Relaxed structures: PtCu

In PtCu, every Cu atom was replaced by Co, Ni or Ag. Each began in the structure of PtCu, and the atoms and the lattice relaxed within its symmetry.

PtNi (R-3m), held on the lattice of PtCu, spin-polarized, relaxed in PBE (VASP):
{"group": "R-3m", "cell": {"a": 2.735, "c": 12.965}, "sites": [["Ni", "3a", 0, 0, 0], ["Pt", "3b", 0, 0, 0.5]]}
